Relaxed structures: In2Ga3N5

Biaxial strain was applied to In2Ga3N5 in the (0001) plane. Positive strain is tensile. Indices refer to the conventional cell of the ordered crystal (R3m). The atoms and the rest of the lattice relaxed, so that the only stress is the imposed one.

In2Ga3N5 (R3m), -1% biaxial strain in the (0001) plane, relaxed in PBEsol (VASP):
{"group": "R3m", "cell": {"a": 3.28, "c": 41.187}, "sites": [["Ga", "3a", 0, 0, 0.1995], ["Ga", "3a", 0, 0, 0.5952], ["Ga", "3a", 0, 0, 0.8039], ["In", "3a", 0, 0, 0.4028], ["In", "3a", 0, 0, 0.9961], ["N", "3a", 0, 0, 0.1524], ["N", "3a", 0, 0, 0.3511], ["N", "3a", 0, 0, 0.548], ["N", "3a", 0, 0, 0.7574], ["N", "3a", 0, 0, 0.9435]]}

In2Ga3N5 (R3m), +1% biaxial strain in the (0001) plane, relaxed in PBEsol (VASP):
{"group": "R3m", "cell": {"a": 3.346, "c": 40.761}, "sites": [["Ga", "3a", 0, 0, 0.196], ["Ga", "3a", 0, 0, 0.4045], ["Ga", "3a", 0, 0, 0.8003], ["In", "3a", 0, 0, 0.0033], ["In", "3a", 0, 0, 0.5968], ["N", "3a", 0, 0, 0.0566], ["N", "3a", 0, 0, 0.2431], ["N", "3a", 0, 0, 0.4522], ["N", "3a", 0, 0, 0.6493], ["N", "3a", 0, 0, 0.848]]}

In2Ga3N5 (R3m), +2% biaxial strain in the (0001) plane, relaxed in PBEsol (VASP):
{"group": "R3m", "cell": {"a": 3.379, "c": 40.557}, "sites": [["Ga", "3a", 0, 0, 0.1998], ["Ga", "3a", 0, 0, 0.5957], ["Ga", "3a", 0, 0, 0.804], ["In", "3a", 0, 0, 0.4034], ["In", "3a", 0, 0, 0.997], ["N", "3a", 0, 0, 0.1519], ["N", "3a", 0, 0, 0.3505], ["N", "3a", 0, 0, 0.5477], ["N", "3a", 0, 0, 0.7566], ["N", "3a", 0, 0, 0.9434]]}

In2Ga3N5 (R3m), +2% biaxial strain in the (0001) plane, other dimensions held, relaxed in PBEsol (VASP):
{"group": "R3m", "cell": {"a": 3.379, "c": 40.971}, "sites": [["Ga", "3a", 0, 0, 0.1997], ["Ga", "3a", 0, 0, 0.5956], ["Ga", "3a", 0, 0, 0.8039], ["In", "3a", 0, 0, 0.4032], ["In", "3a", 0, 0, 0.9969], ["N", "3a", 0, 0, 0.152], ["N", "3a", 0, 0, 0.3507], ["N", "3a", 0, 0, 0.5478], ["N", "3a", 0, 0, 0.7567], ["N", "3a", 0, 0, 0.9435]]}
